Relaxed structures: Ge2N2O

A uniaxial stress strained Ge2N2O along [010]. Positive strain is tensile. Indices refer to the conventional cell of the ordered crystal (Cc). The atoms and the rest of the lattice relaxed, so that the only stress is the imposed one.

Ge2N2O (Cc), relaxed in PBEsol (GPAW):
{"group": "Cc", "cell": {"a": 9.888, "b": 5.433, "c": 5.935, "beta": 122.4}, "sites": [["Ge", "4a", 0.2896, 0.4271, 0.374], ["Ge", "4a", 0.4612, 0.0839, 0.8651], ["N", "4a", 0.1694, 0.4752, 0.0115], ["N", "4a", 0.367, 0.1137, 0.4984], ["O", "4a", 0.4629, 0.3797, 0.0009]]}

Ge2N2O (Cc), relaxed in WC (SIESTA):
{"group": "Cc", "cell": {"a": 9.831, "b": 5.412, "c": 5.949, "beta": 122.34}, "sites": [["Ge", "4a", 0.29, 0.4255, 0.3744], ["Ge", "4a", 0.4612, 0.0846, 0.8665], ["N", "4a", 0.1691, 0.4654, 0.0099], ["N", "4a", 0.3617, 0.1071, 0.4981], ["O", "4a", 0.4681, 0.3866, 0.001]]}

Ge2N2O (Cc), -0.5% uniaxial strain along [010], relaxed in PBEsol (GPAW):
{"group": "Cc", "cell": {"a": 9.903, "b": 5.404, "c": 5.94, "beta": 122.37}, "sites": [["Ge", "4a", 0.2892, 0.4269, 0.3742], ["Ge", "4a", 0.4616, 0.0838, 0.8653], ["N", "4a", 0.1694, 0.4744, 0.0118], ["N", "4a", 0.3667, 0.1122, 0.4989], ["O", "4a", 0.4632, 0.3817, 0.9998]]}

Ge2N2O (Cc), -0.5% uniaxial strain along [010], relaxed in WC (SIESTA):
{"group": "Cc", "cell": {"a": 9.846, "b": 5.381, "c": 5.954, "beta": 122.31}, "sites": [["Ge", "4a", 0.2896, 0.4251, 0.3746], ["Ge", "4a", 0.4616, 0.0845, 0.867], ["N", "4a", 0.1691, 0.4645, 0.0103], ["N", "4a", 0.3614, 0.1051, 0.4987], ["O", "4a", 0.4684, 0.389, 0.9995]]}

Ge2N2O (Cc), +0.5% uniaxial strain along [010], relaxed in PBEsol (GPAW):
{"group": "Cc", "cell": {"a": 9.87, "b": 5.458, "c": 5.93, "beta": 122.41}, "sites": [["Ge", "4a", 0.29, 0.4271, 0.374], ["Ge", "4a", 0.4609, 0.084, 0.865], ["N", "4a", 0.1694, 0.4755, 0.0112], ["N", "4a", 0.3671, 0.1147, 0.4982], ["O", "4a", 0.4627, 0.3782, 0.0016]]}

Ge2N2O (Cc), +0.5% uniaxial strain along [010], relaxed in WC (SIESTA):
{"group": "Cc", "cell": {"a": 9.811, "b": 5.435, "c": 5.945, "beta": 122.35}, "sites": [["Ge", "4a", 0.2903, 0.4254, 0.3744], ["Ge", "4a", 0.4609, 0.0847, 0.8665], ["N", "4a", 0.1692, 0.4656, 0.0097], ["N", "4a", 0.3617, 0.1079, 0.4979], ["O", "4a", 0.468, 0.3854, 0.0015]]}

Ge2N2O (Cc), +1% uniaxial strain along [010], relaxed in PBEsol (GPAW):
{"group": "Cc", "cell": {"a": 9.852, "b": 5.485, "c": 5.926, "beta": 122.43}, "sites": [["Ge", "4a", 0.2903, 0.4271, 0.3739], ["Ge", "4a", 0.4606, 0.0841, 0.8649], ["N", "4a", 0.1695, 0.476, 0.011], ["N", "4a", 0.3673, 0.1158, 0.4979], ["O", "4a", 0.4624, 0.3767, 0.0022]]}

Ge2N2O (Cc), +1% uniaxial strain along [010], relaxed in WC (SIESTA):
{"group": "Cc", "cell": {"a": 9.794, "b": 5.462, "c": 5.941, "beta": 122.38}, "sites": [["Ge", "4a", 0.2907, 0.4255, 0.3743], ["Ge", "4a", 0.4605, 0.0849, 0.8664], ["N", "4a", 0.1692, 0.4662, 0.0094], ["N", "4a", 0.3619, 0.1091, 0.4976], ["O", "4a", 0.4678, 0.3838, 0.0024]]}

Ge2N2O (Cc), +1% uniaxial strain along [010], other dimensions held, relaxed in PBEsol (GPAW):
{"group": "Cc", "cell": {"a": 9.886, "b": 5.485, "c": 5.935, "beta": 122.39}, "sites": [["Ge", "4a", 0.2901, 0.4276, 0.374], ["Ge", "4a", 0.4608, 0.0838, 0.8646], ["N", "4a", 0.1695, 0.4772, 0.0115], ["N", "4a", 0.3682, 0.1165, 0.4981], ["O", "4a", 0.4614, 0.376, 0.0017]]}

Ge2N2O (Cc), +1% uniaxial strain along [010], other dimensions held, relaxed in WC (SIESTA):
{"group": "Cc", "cell": {"a": 9.828, "b": 5.462, "c": 5.95, "beta": 122.33}, "sites": [["Ge", "4a", 0.2904, 0.4259, 0.3742], ["Ge", "4a", 0.4608, 0.0846, 0.8662], ["N", "4a", 0.1693, 0.4674, 0.0099], ["N", "4a", 0.3628, 0.1097, 0.4978], ["O", "4a", 0.4669, 0.3832, 0.0019]]}
